Computed properties of CuAgIn4S6Br2 (P1)

CuAgIn4S6Br2 was derived from CuIn2Se3Br (P1) by replacing Se by S, then replacing 50% of the Cu by Ag in an ordered pattern.

PBE: plane-wave DFT (GPAW), gave the structure
HSE06: hybrid DFT (VASP), at the PBE geometry
MACE-MPA-0: machine-learned potential, relaxed for itself

Computing times, on virtual CPUs of a shared server
Method | k-points | One run
PBE (GPAW) | 4×4×3 | 3.2 min on 6 CPUs
LAK (VASP) | 4×4×3 | not given
HSE06 (VASP) | 2×2×2 | not given
MACE-MPA-0 | n/a | under 1 s on 1 CPU
One run is the wall time to compute the 14-atom cell from scratch, at fixed geometry with those k-points, plus any analysis of its bands, orbitals and charges, which differs between methods.

The formation energy's elemental references include the Br2 molecule and the S8 molecule.

The crystal is triclinic (P1). Its primitive cell in extended XYZ format, in Å:
14
Lattice="2.9627 -5.7045 2.9292 -3.1095 -5.6605 -2.9498 5.5692 -0.0631 -5.8188" pbc="T T T"
Ag -0.11 -5.493 -5.432
Cu 5.781 -5.495 -5.418
S 3.942 -9.901 -4.385
S 1.226 -4.355 -1.363
S 1.182 -9.801 -1.317
S 4.129 -4.344 -4.383
S 1.448 -7.119 1.285
S 1.302 -7.305 -4.487
Br 3.847 -7.166 -7.403
Br 4.186 -7.219 -1.515
In 2.97 -3.077 -0.148
In 2.793 -3.091 -6.064
In 2.503 -5.7 -3.042
In 8.254 -5.675 -3.031

At 0 K, MACE-MPA-0 finds no imaginary vibration at the zone centre. Its PBE energy of mixing from CuIn2S3Br and AgIn2S3Br in the P1 structure is +3 meV/atom.

Property | PBE | HSE06 | MACE-MPA-0
Band gap (eV) | 0.83 | 1.95 | n/a
Formation energy (eV/atom) | −0.535 | n/a | −0.552
Volume per atom (Å³) | 27.63 | n/a | 27.66
Bulk modulus (GPa) | n/a | n/a | 21

In PBE the gap is direct in this ordered cell; the valence edge is mainly Cu d and S p. Local-orbital vdW-DF-C09 in the program SIESTA disagrees on the volume per atom, giving 24.94 Å³.